Relaxed structures: AuSn

In AuSn, one Au atom in 16 was replaced by Zn or Pd. All runs used one cell of 32 atoms, in which the atoms and the lattice relaxed.

AuSn (P63/mmc), relaxed in HSE03:
{"group": "P6_3/mmc", "cell": {"a": 4.37, "c": 5.587}, "sites": [["Au", "2a", 0, 0, 0], ["Sn", "2d", "1/3", "2/3", 0.75]]}

Zn substituting for Au in AuSn (P63/mmc), 1 in 16, relaxed in r2SCAN:
{"group": "P-3m1", "cell": {"a": 8.742, "c": 11.074}, "sites": [["Au", "1b", 0, 0, 0.5], ["Au", "2c", 0, 0, 0.2377], ["Au", "3e", 0, 0.5, 0], ["Au", "3f", 0, 0.5, 0.5], ["Au", "6i", 0.0024, 0.5012, 0.2508], ["Sn", "2d", "1/3", "2/3", 0.376], ["Sn", "2d", "1/3", "2/3", 0.8724], ["Sn", "6i", 0.1643, 0.3287, 0.6268], ["Sn", "6i", 0.1684, 0.3367, 0.1237], ["Zn", "1a", 0, 0, 0]]}

Zn substituting for Au in AuSn (P63/mmc), 1 in 16, relaxed in PBEsol:
{"group": "P-3m1", "cell": {"a": 8.698, "c": 10.985}, "sites": [["Au", "1b", 0, 0, 0.5], ["Au", "2c", 0, 0, 0.2385], ["Au", "3e", 0, 0.5, 0], ["Au", "3f", 0, 0.5, 0.5], ["Au", "6i", 0.0018, 0.5009, 0.2508], ["Sn", "2d", "1/3", "2/3", 0.3758], ["Sn", "2d", "1/3", "2/3", 0.8727], ["Sn", "6i", 0.1645, 0.3291, 0.6266], ["Sn", "6i", 0.1683, 0.3366, 0.1239], ["Zn", "1a", 0, 0, 0]]}

Zn substituting for Au in AuSn (P63/mmc), 1 in 16, relaxed in r2SCAN+D3(BJ)-ATM:
{"group": "P-3m1", "cell": {"a": 8.703, "c": 11.031}, "sites": [["Au", "1b", 0, 0, 0.5], ["Au", "2c", 0, 0, 0.2379], ["Au", "3e", 0, 0.5, 0], ["Au", "3f", 0, 0.5, 0.5], ["Au", "6i", 0.0024, 0.5012, 0.2508], ["Sn", "2d", "1/3", "2/3", 0.3759], ["Sn", "2d", "1/3", "2/3", 0.8724], ["Sn", "6i", 0.1644, 0.3288, 0.6269], ["Sn", "6i", 0.1682, 0.3364, 0.1235], ["Zn", "1a", 0, 0, 0]]}

Zn substituting for Au in AuSn (P63/mmc), 1 in 16, relaxed in HSE06:
{"group": "P-3m1", "cell": {"a": 8.755, "c": 11.047}, "sites": [["Au", "1b", 0, 0, 0.5], ["Au", "2c", 0, 0, 0.2385], ["Au", "3e", 0, 0.5, 0], ["Au", "3f", 0, 0.5, 0.5], ["Au", "6i", 0.0018, 0.5009, 0.2509], ["Sn", "2d", "1/3", "2/3", 0.3757], ["Sn", "2d", "1/3", "2/3", 0.8727], ["Sn", "6i", 0.1646, 0.3291, 0.6266], ["Sn", "6i", 0.1688, 0.3375, 0.1246], ["Zn", "1a", 0, 0, 0]]}

Pd substituting for Au in AuSn (P63/mmc), 1 in 16, relaxed in r2SCAN:
{"group": "P-3m1", "cell": {"a": 8.67, "c": 11.212}, "sites": [["Au", "1b", 0, 0, 0.5], ["Au", "2c", 0, 0, 0.2495], ["Au", "3e", 0, 0.5, 0], ["Au", "3f", 0, 0.5, 0.5], ["Au", "6i", 0.0036, 0.5018, 0.2488], ["Pd", "1a", 0, 0, 0], ["Sn", "2d", "1/3", "2/3", 0.3747], ["Sn", "2d", "1/3", "2/3", 0.8737], ["Sn", "6i", 0.1625, 0.3251, 0.1205], ["Sn", "6i", 0.167, 0.3341, 0.6254]]}

Pd substituting for Au in AuSn (P63/mmc), 1 in 16, relaxed in PBEsol:
{"group": "P-3m1", "cell": {"a": 8.626, "c": 11.108}, "sites": [["Au", "1b", 0, 0, 0.5], ["Au", "2c", 0, 0, 0.2497], ["Au", "3e", 0, 0.5, 0], ["Au", "3f", 0, 0.5, 0.5], ["Au", "6i", 0.0039, 0.502, 0.2488], ["Pd", "1a", 0, 0, 0], ["Sn", "2d", "1/3", "2/3", 0.375], ["Sn", "2d", "1/3", "2/3", 0.8736], ["Sn", "6i", 0.1626, 0.3251, 0.1205], ["Sn", "6i", 0.1671, 0.3341, 0.6256]]}

Pd substituting for Au in AuSn (P63/mmc), 1 in 16, relaxed in r2SCAN+D3(BJ)-ATM:
{"group": "P-3m1", "cell": {"a": 8.632, "c": 11.174}, "sites": [["Au", "1b", 0, 0, 0.5], ["Au", "2c", 0, 0, 0.2495], ["Au", "3e", 0, 0.5, 0], ["Au", "3f", 0, 0.5, 0.5], ["Au", "6i", 0.0039, 0.5019, 0.2488], ["Pd", "1a", 0, 0, 0], ["Sn", "2d", "1/3", "2/3", 0.3748], ["Sn", "2d", "1/3", "2/3", 0.8735], ["Sn", "6i", 0.1627, 0.3253, 0.1206], ["Sn", "6i", 0.167, 0.3341, 0.6256]]}

Pd substituting for Au in AuSn (P63/mmc), 1 in 16, relaxed in HSE06:
{"group": "P-3m1", "cell": {"a": 8.679, "c": 11.192}, "sites": [["Au", "1b", 0, 0, 0.5], ["Au", "2c", 0, 0, 0.25], ["Au", "3e", 0, 0.5, 0], ["Au", "3f", 0, 0.5, 0.5], ["Au", "6i", 0.0046, 0.5023, 0.2488], ["Pd", "1a", 0, 0, 0], ["Sn", "2d", "1/3", "2/3", 0.3754], ["Sn", "2d", "1/3", "2/3", 0.8731], ["Sn", "6i", 0.1622, 0.3245, 0.1202], ["Sn", "6i", 0.1671, 0.3342, 0.6257]]}

Pd substituting for Au in AuSn (P63/mmc), 1 in 16, relaxed in HSE03:
{"group": "P-3m1", "cell": {"a": 8.692, "c": 11.208}, "sites": [["Au", "1b", 0, 0, 0.5], ["Au", "2c", 0, 0, 0.25], ["Au", "3e", 0, 0.5, 0], ["Au", "3f", 0, 0.5, 0.5], ["Au", "6i", 0.0043, 0.5021, 0.2487], ["Pd", "1a", 0, 0, 0], ["Sn", "2d", "1/3", "2/3", 0.3751], ["Sn", "2d", "1/3", "2/3", 0.8733], ["Sn", "6i", 0.1622, 0.3244, 0.1202], ["Sn", "6i", 0.1671, 0.3342, 0.6256]]}
